Computed properties of TiIr2Ni (I-4m2)

TiIr2Ni was built from WCo2Ni (I-4m2) by replacing W by Ti, then replacing Co by Ir.

How was it computed?
VASP relaxed the cell in r2SCAN, with PBE PAW potentials (Ti_sv, Ni, Ir), a 450 eV cutoff, Gaussian smearing of 0.1 eV. A copy was also relaxed with PBEsol (VASP), the machine-learned potential SevenNet-0 and GAM (VASP).

Computing times, on virtual CPUs of a shared Intel Xeon server
Method | k-points | One run
r2SCAN (VASP) | 15×15×15 | not given
r2SCAN (GPAW) | 15×15×15 | 6.9 min on 8 CPUs
PBEsol (VASP) | 15×15×15 | not given
GAM (VASP) | 15×15×15 | not given
RPA@PBEsol (VASP) | n/a | not given
SevenNet-0 | n/a | under 1 s on 1 CPU
PBEsol+DMFT (w2dynamics) | 18×18×18 | not given
One run is the wall time to compute the 4-atom cell from scratch, at fixed geometry with those k-points, plus any analysis of its bands, orbitals and charges, which differs between methods. The RPA's time for a cell covers about twenty starts of its program, on the primitive cell and several k-meshes, which count as one run. DMFT's k-points and times are for primitive cells, which can have fewer atoms, and one run covers its bands and all the iterations of its loop.

The properties listed below are for a state with no moment on Ni. The Fermi velocity is from interpolated bands, which at times puts it 10 to 20% too low. GAM is a nonseparable gradient functional of the Minnesota family, made for molecules, including those with transition metals. The density of states is a broadened average over interpolated bands, and can be 20% or more from the value at the Fermi level itself.

What does the calculation predict?
Property | r2SCAN | PBEsol | SevenNet-0 | GAM
Formation energy (eV/atom) | −0.546 | −0.516 | −0.583 | −0.385
Volume per atom (Å³) | 13.55 | 13.31 | 13.63 | 13.69
Bulk modulus (GPa) | n/a | n/a | 232 | n/a
Density of states at E_F (states/eV per atom) | 0.97 | 1.06 | n/a | 1.20
Highest phonon at Γ (cm⁻¹) | n/a | 237 | 209 | n/a
Mean Fermi velocity (10⁵ m/s) | 2.5 | 2.3 | n/a | 2.1

It has no band gap in r2SCAN, and the states at the Fermi level are mainly Ir d and Ni d. Dynamical mean-field theory (PBEsol+DMFT in w2dynamics; U = 8.5 eV and J = 0.93 eV on Ni d; U = 3.7 eV and J = 0.57 eV on Ti d) describes the paramagnet at 600 K. Such results depend on U and J. The paramagnet is a Fermi liquid. It has a mass enhancement of 1.1 and no large unscreened d moment.

What is known of its stability?
At 0 K, PBEsol finds no imaginary vibration at the zone centre. The RPA's numerical error is about 5 meV per atom in a crystal with a clear gap and 15 in one without (40 in a magnetic metal), or at times three times that, so it doesn't resolve smaller differences. Its formation energies count from magnetic elements whose own energies can be 0.1 to 0.2 eV per atom off. In RPA@PBEsol (VASP), at the r2SCAN geometry and so with some strain energy, this crystal's formation energy from the elements is −0.496 eV/atom.

Where are the atoms?
The crystal is tetragonal (I-4m2). Its primitive cell in fractional coordinates:
a, b, c = 4.707, 4.707, 4.707 Å; α, β, γ = 133.33°, 133.33°, 68.13°
Ir 0.5 0.5 0
Ir 0.25 0.75 0.5
Ni 0.75 0.25 0.5
Ti 0 0 0